Relaxed structures: PtPd2Tl

Biaxial strain was applied to PtPd2Tl in the (001) plane. Positive strain is tensile. The atoms and the rest of the lattice relaxed, so that the only stress is the imposed one.

PtPd2Tl (P4/mmm), -0.8% biaxial strain in the (001) plane, relaxed in r2SCAN (VASP):
{"group": "P4/mmm", "cell": {"a": 4.079, "c": 3.999}, "sites": [["Pd", "2e", 0, 0.5, 0.5], ["Pt", "1a", 0, 0, 0], ["Tl", "1c", 0.5, 0.5, 0]]}

PtPd2Tl (P4/mmm), -0.8% biaxial strain in the (001) plane, relaxed in PBEsol (Quantum ESPRESSO):
{"group": "P4/mmm", "cell": {"a": 4.035, "c": 3.968}, "sites": [["Pd", "2e", 0, 0.5, 0.5], ["Pt", "1a", 0, 0, 0], ["Tl", "1c", 0.5, 0.5, 0]]}

PtPd2Tl (P4/mmm), +0.8% biaxial strain in the (001) plane, relaxed in r2SCAN (VASP):
{"group": "P4/mmm", "cell": {"a": 4.145, "c": 3.902}, "sites": [["Pd", "2e", 0, 0.5, 0.5], ["Pt", "1a", 0, 0, 0], ["Tl", "1c", 0.5, 0.5, 0]]}

PtPd2Tl (P4/mmm), +0.8% biaxial strain in the (001) plane, relaxed in PBEsol (Quantum ESPRESSO):
{"group": "P4/mmm", "cell": {"a": 4.1, "c": 3.87}, "sites": [["Pd", "2e", 0, 0.5, 0.5], ["Pt", "1a", 0, 0, 0], ["Tl", "1c", 0.5, 0.5, 0]]}

PtPd2Tl (P4/mmm), +1.6% biaxial strain in the (001) plane, relaxed in r2SCAN (VASP):
{"group": "P4/mmm", "cell": {"a": 4.178, "c": 3.854}, "sites": [["Pd", "2e", 0, 0.5, 0.5], ["Pt", "1a", 0, 0, 0], ["Tl", "1c", 0.5, 0.5, 0]]}

PtPd2Tl (P4/mmm), +1.6% biaxial strain in the (001) plane, relaxed in PBEsol (Quantum ESPRESSO):
{"group": "P4/mmm", "cell": {"a": 4.133, "c": 3.821}, "sites": [["Pd", "2e", 0, 0.5, 0.5], ["Pt", "1a", 0, 0, 0], ["Tl", "1c", 0.5, 0.5, 0]]}

PtPd2Tl (P4/mmm), +1.6% biaxial strain in the (001) plane, other dimensions held, relaxed in r2SCAN (VASP):
{"group": "P4/mmm", "cell": {"a": 4.178, "c": 3.95}, "sites": [["Pd", "2e", 0, 0.5, 0.5], ["Pt", "1a", 0, 0, 0], ["Tl", "1c", 0.5, 0.5, 0]]}

PtPd2Tl (P4/mmm), +1.6% biaxial strain in the (001) plane, other dimensions held, relaxed in PBEsol (Quantum ESPRESSO):
{"group": "P4/mmm", "cell": {"a": 4.133, "c": 3.919}, "sites": [["Pd", "2e", 0, 0.5, 0.5], ["Pt", "1a", 0, 0, 0], ["Tl", "1c", 0.5, 0.5, 0]]}
